Relaxed structures: TaWMoP3

One point defect at a time was put into TaWMoP3: P vacancy (next to 3 Mo and 3 Ta); W-on-Ta antisite; Ta interstitial. The perfect cell has 24 atoms. Its lattice was held, and the atoms relaxed.

A neutral P vacancy (next to 3 Mo and 3 Ta) in TaWMoP3 (P3m1), 24-atom cell, relaxed in r2SCAN (VASP):
{"group": "P3m1", "cell": {"a": 6.519, "c": 9.703}, "sites": [["Mo", "1b", "1/3", "2/3", 0.9965], ["Mo", "3d", 0.3365, 0.1683, 0.9953], ["P", "1a", 0, 0, 0.4994], ["P", "1a", 0, 0, 0.8447], ["P", "3d", 0.5006, 0.0011, 0.1595], ["P", "3d", 0.5016, 0.0032, 0.5066], ["P", "3d", 0.5021, 0.0041, 0.833], ["Ta", "1b", "1/3", "2/3", 0.3338], ["Ta", "3d", 0.3343, 0.1671, 0.3335], ["W", "1b", "1/3", "2/3", 0.671], ["W", "3d", 0.3237, 0.1618, 0.6701]]}

A neutral P vacancy (next to 3 Mo and 3 Ta) in TaWMoP3 (P3m1), 24-atom cell, relaxed in PBE (VASP):
{"group": "P3m1", "cell": {"a": 6.531, "c": 9.754}, "sites": [["Mo", "1b", "1/3", "2/3", 0.9963], ["Mo", "3d", 0.3348, 0.1674, 0.9958], ["P", "1a", 0, 0, 0.4999], ["P", "1a", 0, 0, 0.8439], ["P", "3d", 0.5006, 0.0012, 0.1593], ["P", "3d", 0.5016, 0.0032, 0.5063], ["P", "3d", 0.5022, 0.0043, 0.8339], ["Ta", "1b", "1/3", "2/3", 0.3335], ["Ta", "3d", 0.3334, 0.1667, 0.3329], ["W", "1b", "1/3", "2/3", 0.671], ["W", "3d", 0.3246, 0.1623, 0.6701]]}

A neutral W-on-Ta antisite in TaWMoP3 (P3m1), 24-atom cell, relaxed in r2SCAN (VASP):
{"group": "P3m1", "cell": {"a": 6.519, "c": 9.703}, "sites": [["Mo", "1b", "1/3", "2/3", 0.997], ["Mo", "3d", 0.3348, 0.1674, 0.9971], ["P", "1a", 0, 0, 0.1606], ["P", "1a", 0, 0, 0.5067], ["P", "1a", 0, 0, 0.833], ["P", "3d", 0.0005, 0.5003, 0.8333], ["P", "3d", 0.0028, 0.5014, 0.5039], ["P", "3d", 0.003, 0.5015, 0.1632], ["Ta", "3d", 0.3345, 0.1673, 0.3329], ["W", "1b", "1/3", "2/3", 0.3327], ["W", "1b", "1/3", "2/3", 0.67], ["W", "3d", 0.3355, 0.1677, 0.6697]]}

A neutral W-on-Ta antisite in TaWMoP3 (P3m1), 24-atom cell, relaxed in PBE (VASP):
{"group": "P3m1", "cell": {"a": 6.531, "c": 9.754}, "sites": [["Mo", "1b", "1/3", "2/3", 0.9971], ["Mo", "3d", 0.3347, 0.1673, 0.9972], ["P", "1a", 0, 0, 0.1603], ["P", "1a", 0, 0, 0.5064], ["P", "1a", 0, 0, 0.8335], ["P", "3d", 0.0004, 0.5002, 0.8337], ["P", "3d", 0.0026, 0.5013, 0.5038], ["P", "3d", 0.0028, 0.5014, 0.1628], ["Ta", "3d", 0.3342, 0.1671, 0.3328], ["W", "1b", "1/3", "2/3", 0.3326], ["W", "1b", "1/3", "2/3", 0.6701], ["W", "3d", 0.3353, 0.1676, 0.6698]]}

A neutral Ta interstitial in TaWMoP3 (P3m1), 24-atom cell, relaxed in r2SCAN (VASP):
25
Lattice="3.2597 -5.646 0 -6.5195 0 0 0 0 -9.7028" pbc="T T T"
Ta -4.699 -2.933 -9.584
Mo -3.002 -5.569 -9.463
Mo -1.568 -3.085 -9.463
Mo -3.25 -0.006 -9.459
P -1.52 -1.005 -8.066
P -3.19 -3.805 -7.878
P 0.097 -3.804 -7.938
P -4.806 -1.005 -7.938
W -4.812 -2.868 -6.424
W -1.543 -2.815 -6.429
W -3.16 -0.058 -6.438
W 0.037 -0.079 -6.429
P -3.19 -3.804 -4.904
P 0.082 -3.75 -4.913
P -4.861 -1.018 -4.913
P -1.565 -0.978 -4.854
Ta -0.047 -5.619 -3.411
Ta -1.564 -2.924 -3.258
Ta -6.399 -0.007 -3.258
Ta -4.773 -2.89 -3.19
P -2.046 -0.701 -1.634
P 0.148 -4.039 -1.529
P -3.125 -3.842 -1.539
P -4.578 -0.932 -1.529
Mo -0.232 -1.748 -1.358

A neutral Ta interstitial in TaWMoP3 (P3m1), 24-atom cell, relaxed in PBE (VASP):
25
Lattice="3.2656 -5.6562 0 -6.5312 0 0 0 0 -9.7544" pbc="T T T"
Ta -4.71 -2.937 -9.637
Mo -3.009 -5.575 -9.513
Mo -1.575 -3.091 -9.513
Mo -3.252 -0.008 -9.498
P -1.517 -1.009 -8.119
P 0.098 -3.81 -7.982
P -4.816 -1.008 -7.982
P -3.196 -3.811 -7.924
W -4.819 -2.874 -6.459
W -1.548 -2.819 -6.466
W -3.162 -0.06 -6.472
W 0.035 -0.078 -6.466
P -3.195 -3.812 -4.926
P 0.081 -3.753 -4.941
P -4.873 -1.022 -4.941
P -1.564 -0.982 -4.878
Ta -0.045 -5.63 -3.439
Ta -1.564 -2.926 -3.273
Ta -6.412 -0.011 -3.273
Ta -4.787 -2.892 -3.203
P -2.051 -0.701 -1.64
P 0.137 -4.059 -1.535
P -3.131 -3.848 -1.547
P -4.581 -0.917 -1.535
Mo -0.224 -1.756 -1.36
